Relaxed structures: LaYRu2Co2B4

A uniaxial stress strained LaYRu2Co2B4 along [100]. Positive strain is tensile. Indices refer to the conventional cell of the ordered crystal (C222). On the tetragonal axes of the simpler crystal in which Y and La aren't told apart, [100] is of the type <110>. The atoms and the rest of the lattice relaxed, so that the only stress is the imposed one.

LaYRu2Co2B4 (C222), relaxed in BEEF-vdW (VASP):
{"group": "C222", "cell": {"a": 5.361, "b": 9.738, "c": 5.366}, "sites": [["B", "4g", 0, 0.3379, 0], ["B", "4h", 0, 0.1669, 0.5], ["Co", "4k", 0.25, 0.25, 0.2485], ["La", "2c", 0, 0.5, 0.5], ["Ru", "4k", 0.25, 0.25, 0.7531], ["Y", "2a", 0, 0, 0]]}

LaYRu2Co2B4 (C222), relaxed in r2SCAN+SOC (our DFT code):
{"group": "C222", "cell": {"a": 5.331, "b": 9.783, "c": 5.335}, "sites": [["B", "4g", 0, 0.3339, 0], ["B", "4h", 0, 0.1698, 0.5], ["Co", "4k", 0.25, 0.25, 0.2486], ["La", "2c", 0, 0.5, 0.5], ["Ru", "4k", 0.25, 0.25, 0.7526], ["Y", "2a", 0, 0, 0]]}

LaYRu2Co2B4 (C222), relaxed in rev-vdW-DF2 (CP2K):
{"group": "C222", "cell": {"a": 5.332, "b": 9.733, "c": 5.337}, "sites": [["B", "4g", 0, 0.3372, 0], ["B", "4h", 0, 0.1674, 0.5], ["Co", "4k", 0.25, 0.25, 0.2484], ["La", "2c", 0, 0.5, 0.5], ["Ru", "4k", 0.25, 0.25, 0.7533], ["Y", "2a", 0, 0, 0]]}

LaYRu2Co2B4 (C222), -0.75% uniaxial strain along [100], relaxed in r2SCAN (our DFT code):
{"group": "C222", "cell": {"a": 5.291, "b": 9.805, "c": 5.341}, "sites": [["B", "4g", 0, 0.3348, 0], ["B", "4h", 0, 0.1697, 0.5], ["Co", "4k", 0.25, 0.25, 0.2486], ["La", "2c", 0, 0.5, 0.5], ["Ru", "4k", 0.25, 0.25, 0.7528], ["Y", "2a", 0, 0, 0]]}

LaYRu2Co2B4 (C222), -0.75% uniaxial strain along [100], relaxed in PBEsol (our DFT code):
{"group": "C222", "cell": {"a": 5.254, "b": 9.657, "c": 5.305}, "sites": [["B", "4g", 0, 0.3394, 0], ["B", "4h", 0, 0.1665, 0.5], ["Co", "4k", 0.25, 0.25, 0.2484], ["La", "2c", 0, 0.5, 0.5], ["Ru", "4k", 0.25, 0.25, 0.7533], ["Y", "2a", 0, 0, 0]]}

LaYRu2Co2B4 (C222), -0.75% uniaxial strain along [100], relaxed in BEEF-vdW (VASP):
{"group": "C222", "cell": {"a": 5.32, "b": 9.759, "c": 5.372}, "sites": [["B", "4g", 0, 0.339, 0], ["B", "4h", 0, 0.1669, 0.5], ["Co", "4k", 0.25, 0.25, 0.2484], ["La", "2c", 0, 0.5, 0.5], ["Ru", "4k", 0.25, 0.25, 0.7534], ["Y", "2a", 0, 0, 0]]}

LaYRu2Co2B4 (C222), -0.75% uniaxial strain along [100], relaxed in r2SCAN+SOC (our DFT code):
{"group": "C222", "cell": {"a": 5.291, "b": 9.805, "c": 5.341}, "sites": [["B", "4g", 0, 0.3349, 0], ["B", "4h", 0, 0.1698, 0.5], ["Co", "4k", 0.25, 0.25, 0.2485], ["La", "2c", 0, 0.5, 0.5], ["Ru", "4k", 0.25, 0.25, 0.7529], ["Y", "2a", 0, 0, 0]]}

LaYRu2Co2B4 (C222), -0.75% uniaxial strain along [100], relaxed in rev-vdW-DF2 (CP2K):
{"group": "C222", "cell": {"a": 5.292, "b": 9.754, "c": 5.343}, "sites": [["B", "4g", 0, 0.3382, 0], ["B", "4h", 0, 0.1674, 0.5], ["Co", "4k", 0.25, 0.25, 0.2483], ["La", "2c", 0, 0.5, 0.5], ["Ru", "4k", 0.25, 0.25, 0.7536], ["Y", "2a", 0, 0, 0]]}

LaYRu2Co2B4 (C222), +0.75% uniaxial strain along [100], relaxed in r2SCAN (our DFT code):
{"group": "C222", "cell": {"a": 5.371, "b": 9.765, "c": 5.329}, "sites": [["B", "4g", 0, 0.3327, 0], ["B", "4h", 0, 0.1699, 0.5], ["Co", "4k", 0.25, 0.25, 0.2487], ["La", "2c", 0, 0.5, 0.5], ["Ru", "4k", 0.25, 0.25, 0.7523], ["Y", "2a", 0, 0, 0]]}

LaYRu2Co2B4 (C222), +0.75% uniaxial strain along [100], relaxed in PBEsol (our DFT code):
{"group": "C222", "cell": {"a": 5.334, "b": 9.615, "c": 5.293}, "sites": [["B", "4g", 0, 0.3372, 0], ["B", "4h", 0, 0.1666, 0.5], ["Co", "4k", 0.25, 0.25, 0.2486], ["La", "2c", 0, 0.5, 0.5], ["Ru", "4k", 0.25, 0.25, 0.7527], ["Y", "2a", 0, 0, 0]]}

LaYRu2Co2B4 (C222), +0.75% uniaxial strain along [100], relaxed in BEEF-vdW (VASP):
{"group": "C222", "cell": {"a": 5.401, "b": 9.718, "c": 5.36}, "sites": [["B", "4g", 0, 0.3368, 0], ["B", "4h", 0, 0.167, 0.5], ["Co", "4k", 0.25, 0.25, 0.2486], ["La", "2c", 0, 0.5, 0.5], ["Ru", "4k", 0.25, 0.25, 0.7528], ["Y", "2a", 0, 0, 0]]}

LaYRu2Co2B4 (C222), +0.75% uniaxial strain along [100], relaxed in r2SCAN+SOC (our DFT code):
{"group": "C222", "cell": {"a": 5.371, "b": 9.763, "c": 5.329}, "sites": [["B", "4g", 0, 0.3328, 0], ["B", "4h", 0, 0.1699, 0.5], ["Co", "4k", 0.25, 0.25, 0.2487], ["La", "2c", 0, 0.5, 0.5], ["Ru", "4k", 0.25, 0.25, 0.7524], ["Y", "2a", 0, 0, 0]]}

LaYRu2Co2B4 (C222), +0.75% uniaxial strain along [100], relaxed in rev-vdW-DF2 (CP2K):
{"group": "C222", "cell": {"a": 5.372, "b": 9.713, "c": 5.331}, "sites": [["B", "4g", 0, 0.3361, 0], ["B", "4h", 0, 0.1675, 0.5], ["Co", "4k", 0.25, 0.25, 0.2484], ["La", "2c", 0, 0.5, 0.5], ["Ru", "4k", 0.25, 0.25, 0.753], ["Y", "2a", 0, 0, 0]]}

LaYRu2Co2B4 (C222), +1.5% uniaxial strain along [100], relaxed in r2SCAN (our DFT code):
{"group": "C222", "cell": {"a": 5.411, "b": 9.746, "c": 5.322}, "sites": [["B", "4g", 0, 0.3318, 0], ["B", "4h", 0, 0.1699, 0.5], ["Co", "4k", 0.25, 0.25, 0.2488], ["La", "2c", 0, 0.5, 0.5], ["Ru", "4k", 0.25, 0.25, 0.7521], ["Y", "2a", 0, 0, 0]]}

LaYRu2Co2B4 (C222), +1.5% uniaxial strain along [100], relaxed in PBEsol (our DFT code):
{"group": "C222", "cell": {"a": 5.374, "b": 9.596, "c": 5.287}, "sites": [["B", "4g", 0, 0.3362, 0], ["B", "4h", 0, 0.1666, 0.5], ["Co", "4k", 0.25, 0.25, 0.2487], ["La", "2c", 0, 0.5, 0.5], ["Ru", "4k", 0.25, 0.25, 0.7524], ["Y", "2a", 0, 0, 0]]}

LaYRu2Co2B4 (C222), +1.5% uniaxial strain along [100], relaxed in BEEF-vdW (VASP):
{"group": "C222", "cell": {"a": 5.441, "b": 9.699, "c": 5.354}, "sites": [["B", "4g", 0, 0.3357, 0], ["B", "4h", 0, 0.167, 0.5], ["Co", "4k", 0.25, 0.25, 0.2487], ["La", "2c", 0, 0.5, 0.5], ["Ru", "4k", 0.25, 0.25, 0.7526], ["Y", "2a", 0, 0, 0]]}

LaYRu2Co2B4 (C222), +1.5% uniaxial strain along [100], relaxed in r2SCAN+SOC (our DFT code):
{"group": "C222", "cell": {"a": 5.411, "b": 9.745, "c": 5.323}, "sites": [["B", "4g", 0, 0.3318, 0], ["B", "4h", 0, 0.17, 0.5], ["Co", "4k", 0.25, 0.25, 0.2487], ["La", "2c", 0, 0.5, 0.5], ["Ru", "4k", 0.25, 0.25, 0.7521], ["Y", "2a", 0, 0, 0]]}

LaYRu2Co2B4 (C222), +1.5% uniaxial strain along [100], relaxed in HSE06 (our DFT code):
{"group": "C222", "cell": {"a": 5.433, "b": 9.645, "c": 5.339}, "sites": [["B", "4g", 0, 0.326, 0], ["B", "4h", 0, 0.1744, 0.5], ["Co", "4k", 0.25, 0.25, 0.249], ["La", "2c", 0, 0.5, 0.5], ["Ru", "4k", 0.25, 0.25, 0.7518], ["Y", "2a", 0, 0, 0]]}

LaYRu2Co2B4 (C222), +1.5% uniaxial strain along [100], relaxed in rev-vdW-DF2 (CP2K):
{"group": "C222", "cell": {"a": 5.412, "b": 9.694, "c": 5.324}, "sites": [["B", "4g", 0, 0.3352, 0], ["B", "4h", 0, 0.1675, 0.5], ["Co", "4k", 0.25, 0.25, 0.2485], ["La", "2c", 0, 0.5, 0.5], ["Ru", "4k", 0.25, 0.25, 0.7527], ["Y", "2a", 0, 0, 0]]}

LaYRu2Co2B4 (C222), +1.5% uniaxial strain along [100], other dimensions held, relaxed in r2SCAN (our DFT code):
{"group": "C222", "cell": {"a": 5.411, "b": 9.784, "c": 5.335}, "sites": [["B", "4g", 0, 0.3313, 0], ["B", "4h", 0, 0.1707, 0.5], ["Co", "4k", 0.25, 0.25, 0.2488], ["La", "2c", 0, 0.5, 0.5], ["Ru", "4k", 0.25, 0.25, 0.7521], ["Y", "2a", 0, 0, 0]]}

LaYRu2Co2B4 (C222), +1.5% uniaxial strain along [100], other dimensions held, relaxed in PBEsol (our DFT code):
{"group": "C222", "cell": {"a": 5.374, "b": 9.635, "c": 5.299}, "sites": [["B", "4g", 0, 0.3356, 0], ["B", "4h", 0, 0.1674, 0.5], ["Co", "4k", 0.25, 0.25, 0.2487], ["La", "2c", 0, 0.5, 0.5], ["Ru", "4k", 0.25, 0.25, 0.7524], ["Y", "2a", 0, 0, 0]]}

LaYRu2Co2B4 (C222), +1.5% uniaxial strain along [100], other dimensions held, relaxed in BEEF-vdW (VASP):
{"group": "C222", "cell": {"a": 5.441, "b": 9.738, "c": 5.366}, "sites": [["B", "4g", 0, 0.3352, 0], ["B", "4h", 0, 0.1677, 0.5], ["Co", "4k", 0.25, 0.25, 0.2487], ["La", "2c", 0, 0.5, 0.5], ["Ru", "4k", 0.25, 0.25, 0.7526], ["Y", "2a", 0, 0, 0]]}

LaYRu2Co2B4 (C222), +1.5% uniaxial strain along [100], other dimensions held, relaxed in r2SCAN+SOC (our DFT code):
{"group": "C222", "cell": {"a": 5.411, "b": 9.783, "c": 5.335}, "sites": [["B", "4g", 0, 0.3313, 0], ["B", "4h", 0, 0.1707, 0.5], ["Co", "4k", 0.25, 0.25, 0.2487], ["La", "2c", 0, 0.5, 0.5], ["Ru", "4k", 0.25, 0.25, 0.7522], ["Y", "2a", 0, 0, 0]]}

LaYRu2Co2B4 (C222), +1.5% uniaxial strain along [100], other dimensions held, relaxed in rev-vdW-DF2 (CP2K):
{"group": "C222", "cell": {"a": 5.412, "b": 9.733, "c": 5.337}, "sites": [["B", "4g", 0, 0.3346, 0], ["B", "4h", 0, 0.1682, 0.5], ["Co", "4k", 0.25, 0.25, 0.2485], ["La", "2c", 0, 0.5, 0.5], ["Ru", "4k", 0.25, 0.25, 0.7528], ["Y", "2a", 0, 0, 0]]}
